Relaxed structures: Al2SeS

The S and Se atoms of Al2SeS were arranged in different patterns on the sites that they share. All patterns used one cell of 16 atoms with 8 of these sites, and the atoms and the lattice relaxed.

Al2SeS (R3m), R3m order with 33% unlike pairs, relaxed in PBE+D3(BJ) (VASP):
{"group": "R3m", "cell": {"a": 3.637, "c": 47.957}, "sites": [["Al", "3a", 0, 0, 0.0269], ["Al", "3a", 0, 0, 0.4733], ["Al", "3a", 0, 0, 0.5268], ["Al", "3a", 0, 0, 0.9733], ["S", "3a", 0, 0, 0.2853], ["S", "3a", 0, 0, 0.3816], ["Se", "3a", 0, 0, 0.7813], ["Se", "3a", 0, 0, 0.8855]]}

Al2SeS (R3m), R3m order with 17% unlike pairs, relaxed in PBE+D3(BJ) (VASP):
{"group": "R3m", "cell": {"a": 3.636, "c": 95.885}, "sites": [["Al", "3a", 0, 0, 0.0124], ["Al", "3a", 0, 0, 0.2383], ["Al", "3a", 0, 0, 0.2651], ["Al", "3a", 0, 0, 0.4857], ["Al", "3a", 0, 0, 0.5125], ["Al", "3a", 0, 0, 0.7356], ["Al", "3a", 0, 0, 0.7624], ["Al", "3a", 0, 0, 0.9856], ["S", "3a", 0, 0, 0.0583], ["S", "3a", 0, 0, 0.3083], ["S", "3a", 0, 0, 0.6091], ["S", "3a", 0, 0, 0.8083], ["Se", "3a", 0, 0, 0.1085], ["Se", "3a", 0, 0, 0.3584], ["Se", "3a", 0, 0, 0.559], ["Se", "3a", 0, 0, 0.8585]]}

Al2SeS (R3m), R3m order with 0% unlike pairs, relaxed in PBE+D3(BJ) (VASP):
{"group": "R3m", "cell": {"a": 3.637, "c": 47.933}, "sites": [["Al", "3a", 0, 0, 0.0242], ["Al", "3a", 0, 0, 0.4759], ["Al", "3a", 0, 0, 0.5295], ["Al", "3a", 0, 0, 0.9707], ["S", "3a", 0, 0, 0.2826], ["S", "3a", 0, 0, 0.8842], ["Se", "3a", 0, 0, 0.383], ["Se", "3a", 0, 0, 0.7839]]}
